Crystal record: HfZrTiTeSe5 (P1)

This crystal was derived from HfZrTiS6 (R3; itself made from HfS2 by substitution) by replacing 16.7% of the S by Te in an ordered pattern, then replacing S by Se.

Method
Our DFT code relaxed the cell in r2SCAN+D3(BJ), with our DFT code's soft PAW datasets, plane waves to 500 eV, Gaussian smearing of 0.1 eV. That geometry also served for optB88-vdW (VASP). A copy was also relaxed with the hybrid HSE06+D3(BJ) (our DFT code) and rVV10 (our DFT code).

Computing times, on virtual CPUs of a shared AMD EPYC server
Method | k-points | One run
r2SCAN+D3(BJ) (our DFT code) | 6×6×6 | 3.3 min on 4 CPUs
rVV10 (our DFT code) | 6×6×6 | 3.6 min on 1 CPU
optB88-vdW (VASP) | 6×6×6 | not given
r2SCAN (our DFT code) | 6×6×6 | 2.8 min on 2 CPUs
HSE06+D3(BJ) (our DFT code) | 6×6×6 | 2.3 min on 12 CPUs
One run is the wall time to compute the 9-atom cell from scratch, at fixed geometry with those k-points, plus any analysis of its bands, orbitals and charges, which differs between methods.

Spin-orbit coupling is left out of the properties listed below, though the crystal holds Te. HSE06+D3(BJ) (our DFT code): In tests on layered crystals, this functional made a layer's own lattice about 1% too small, and put the layers about 3% too close. The density of states is a broadened average over interpolated bands, and can be 20% or more from the value at the Fermi level itself.

Properties
Property | r2SCAN+D3(BJ) | HSE06+D3(BJ) | rVV10 | optB88-vdW
Band gap (eV) | 0.12 | 0.19 | 0.00 | 0.00
Formation energy (eV/atom) | −1.371 | −1.348 | −1.128 | n/a
Volume per atom (Å³) | 25.33 | 23.51 | 25.89 | n/a
Density of states at E_F (states/eV per atom) | n/a | n/a | 0.19 | 0.17
Highest phonon at Γ (cm⁻¹) | 256 | n/a | 234 | n/a

Stability
At 0 K, r2SCAN+D3(BJ) finds no imaginary vibration at the zone centre.

Structure
The crystal is triclinic (P1). Its primitive cell in POSCAR format:
HfZrTiTeSe5
1.0
3.2558 1.8868 6.3028
-3.2121 1.8793 6.2811
0.0153 -3.7232 6.2776
Te Se Ti Zr Hf
1 5 1 1 1
Direct
0.5652 0.2367 0.9157
0.0886 0.4144 0.7446
0.2522 0.9307 0.5773
0.7373 0.1012 0.4081
0.9324 0.5775 0.2502
0.4148 0.7351 0.0975
0.3297 0.3338 0.3406
0.6705 0.6745 0.664
0.0094 0.9959 0.0021